Relaxed structures: GaAl3N3Sb

In GaAl3N3Sb, every Sb atom was replaced by P, As or Bi. Each began in the structure of GaAl3N3Sb, and the atoms and the lattice relaxed within its symmetry.

GaAl3N3Sb (P3m1), relaxed in LDA (VASP):
{"group": "P3m1", "cell": {"a": 3.087, "c": 13.533}, "sites": [["Al", "1a", 0, 0, 0.9838], ["Al", "1b", "1/3", "2/3", 0.1677], ["Al", "1b", "1/3", "2/3", 0.8012], ["Ga", "1a", 0, 0, 0.6106], ["N", "1a", 0, 0, 0.1243], ["N", "1a", 0, 0, 0.7595], ["N", "1b", "1/3", "2/3", 0.9415], ["Sb", "1b", "1/3", "2/3", 0.3714]]}

GaAl3N3Sb (P3m1), relaxed in BEEF-vdW (VASP):
{"group": "P3m1", "cell": {"a": 3.138, "c": 14.177}, "sites": [["Al", "1a", 0, 0, 0.9835], ["Al", "1b", "1/3", "2/3", 0.1609], ["Al", "1b", "1/3", "2/3", 0.8072], ["Ga", "1a", 0, 0, 0.6209], ["N", "1a", 0, 0, 0.1194], ["N", "1a", 0, 0, 0.7676], ["N", "1b", "1/3", "2/3", 0.9431], ["Sb", "1b", "1/3", "2/3", 0.3574]]}

GaAl3N3P (P3m1), unstable to distortion according to a learned potential, relaxed in r2SCAN+rVV10 (our DFT code):
{"group": "P3m1", "cell": {"a": 3.035, "c": 13.339}, "sites": [["Al", "1a", 0, 0, 0.9891], ["Al", "1b", "1/3", "2/3", 0.1786], ["Al", "1b", "1/3", "2/3", 0.8004], ["Ga", "1a", 0, 0, 0.6048], ["N", "1a", 0, 0, 0.1306], ["N", "1a", 0, 0, 0.7544], ["N", "1b", "1/3", "2/3", 0.9419], ["P", "1b", "1/3", "2/3", 0.3603]]}

GaAl3N3P (P3m1), unstable to distortion according to a learned potential, relaxed in rVV10 (our DFT code):
{"group": "P3m1", "cell": {"a": 3.083, "c": 13.498}, "sites": [["Al", "1a", 0, 0, 0.9889], ["Al", "1b", "1/3", "2/3", 0.1777], ["Al", "1b", "1/3", "2/3", 0.801], ["Ga", "1a", 0, 0, 0.6035], ["N", "1a", 0, 0, 0.1307], ["N", "1a", 0, 0, 0.7562], ["N", "1b", "1/3", "2/3", 0.9429], ["P", "1b", "1/3", "2/3", 0.3592]]}

GaAl3N3P (P3m1), unstable to distortion according to a learned potential, relaxed in BEEF-vdW (VASP):
{"group": "P3m1", "cell": {"a": 3.075, "c": 13.572}, "sites": [["Al", "1a", 0, 0, 0.989], ["Al", "1b", "1/3", "2/3", 0.1765], ["Al", "1b", "1/3", "2/3", 0.8023], ["Ga", "1a", 0, 0, 0.6065], ["N", "1a", 0, 0, 0.1295], ["N", "1a", 0, 0, 0.7574], ["N", "1b", "1/3", "2/3", 0.9429], ["P", "1b", "1/3", "2/3", 0.3558]]}

GaAl3N3As (P3m1), unstable to distortion according to a learned potential, relaxed in r2SCAN+rVV10 (our DFT code):
{"group": "P3m1", "cell": {"a": 3.05, "c": 13.529}, "sites": [["Al", "1a", 0, 0, 0.9874], ["Al", "1b", "1/3", "2/3", 0.1739], ["Al", "1b", "1/3", "2/3", 0.802], ["As", "1b", "1/3", "2/3", 0.3607], ["Ga", "1a", 0, 0, 0.6095], ["N", "1a", 0, 0, 0.1273], ["N", "1a", 0, 0, 0.7574], ["N", "1b", "1/3", "2/3", 0.9418]]}

GaAl3N3As (P3m1), unstable to distortion according to a learned potential, relaxed in rVV10 (our DFT code):
{"group": "P3m1", "cell": {"a": 3.099, "c": 13.67}, "sites": [["Al", "1a", 0, 0, 0.9871], ["Al", "1b", "1/3", "2/3", 0.1732], ["Al", "1b", "1/3", "2/3", 0.8021], ["As", "1b", "1/3", "2/3", 0.3612], ["Ga", "1a", 0, 0, 0.6074], ["N", "1a", 0, 0, 0.1276], ["N", "1a", 0, 0, 0.7587], ["N", "1b", "1/3", "2/3", 0.9426]]}

GaAl3N3As (P3m1), unstable to distortion according to a learned potential, relaxed in BEEF-vdW (VASP):
{"group": "P3m1", "cell": {"a": 3.092, "c": 13.787}, "sites": [["Al", "1a", 0, 0, 0.9871], ["Al", "1b", "1/3", "2/3", 0.1713], ["Al", "1b", "1/3", "2/3", 0.804], ["As", "1b", "1/3", "2/3", 0.3567], ["Ga", "1a", 0, 0, 0.6118], ["N", "1a", 0, 0, 0.1258], ["N", "1a", 0, 0, 0.7606], ["N", "1b", "1/3", "2/3", 0.9427]]}

GaAl3N3Bi (P3m1), relaxed in rVV10 (our DFT code):
{"group": "P3m1", "cell": {"a": 3.177, "c": 14.053}, "sites": [["Al", "1a", 0, 0, 0.982], ["Al", "1b", "1/3", "2/3", 0.1603], ["Al", "1b", "1/3", "2/3", 0.8049], ["Bi", "1b", "1/3", "2/3", 0.3667], ["Ga", "1a", 0, 0, 0.6168], ["N", "1a", 0, 0, 0.12], ["N", "1a", 0, 0, 0.7665], ["N", "1b", "1/3", "2/3", 0.9429]]}

GaAl3N3Bi (P3m1), relaxed in LDA (VASP):
{"group": "P3m1", "cell": {"a": 3.12, "c": 13.634}, "sites": [["Al", "1a", 0, 0, 0.982], ["Al", "1b", "1/3", "2/3", 0.1633], ["Al", "1b", "1/3", "2/3", 0.8021], ["Bi", "1b", "1/3", "2/3", 0.3729], ["Ga", "1a", 0, 0, 0.6138], ["N", "1a", 0, 0, 0.1218], ["N", "1a", 0, 0, 0.7623], ["N", "1b", "1/3", "2/3", 0.9417]]}

GaAl3N3Bi (P3m1), relaxed in BEEF-vdW (VASP):
{"group": "P3m1", "cell": {"a": 3.172, "c": 14.2}, "sites": [["Al", "1a", 0, 0, 0.982], ["Al", "1b", "1/3", "2/3", 0.158], ["Al", "1b", "1/3", "2/3", 0.8072], ["Bi", "1b", "1/3", "2/3", 0.3613], ["Ga", "1a", 0, 0, 0.6216], ["N", "1a", 0, 0, 0.118], ["N", "1a", 0, 0, 0.7689], ["N", "1b", "1/3", "2/3", 0.9431]]}

GaAl3N3As (P3m1), held on the lattice of GaAl3N3Sb, relaxed in r2SCAN+rVV10 (our DFT code):
{"group": "P3m1", "cell": {"a": 3.098, "c": 13.904}, "sites": [["Al", "1a", 0, 0, 0.9865], ["Al", "1b", "1/3", "2/3", 0.1674], ["Al", "1b", "1/3", "2/3", 0.8066], ["As", "1b", "1/3", "2/3", 0.35], ["Ga", "1a", 0, 0, 0.6195], ["N", "1a", 0, 0, 0.123], ["N", "1a", 0, 0, 0.7641], ["N", "1b", "1/3", "2/3", 0.943]]}

GaAl3N3As (P3m1), held on the lattice of GaAl3N3Sb, relaxed in rVV10 (our DFT code):
{"group": "P3m1", "cell": {"a": 3.146, "c": 14.036}, "sites": [["Al", "1a", 0, 0, 0.9863], ["Al", "1b", "1/3", "2/3", 0.1671], ["Al", "1b", "1/3", "2/3", 0.8065], ["As", "1b", "1/3", "2/3", 0.3512], ["Ga", "1a", 0, 0, 0.6168], ["N", "1a", 0, 0, 0.1235], ["N", "1a", 0, 0, 0.765], ["N", "1b", "1/3", "2/3", 0.9437]]}

GaAl3N3As (P3m1), held on the lattice of GaAl3N3Sb, relaxed in BEEF-vdW (VASP):
{"group": "P3m1", "cell": {"a": 3.138, "c": 14.176}, "sites": [["Al", "1a", 0, 0, 0.9862], ["Al", "1b", "1/3", "2/3", 0.1646], ["Al", "1b", "1/3", "2/3", 0.8088], ["As", "1b", "1/3", "2/3", 0.3455], ["Ga", "1a", 0, 0, 0.6219], ["N", "1a", 0, 0, 0.1214], ["N", "1a", 0, 0, 0.7675], ["N", "1b", "1/3", "2/3", 0.944]]}
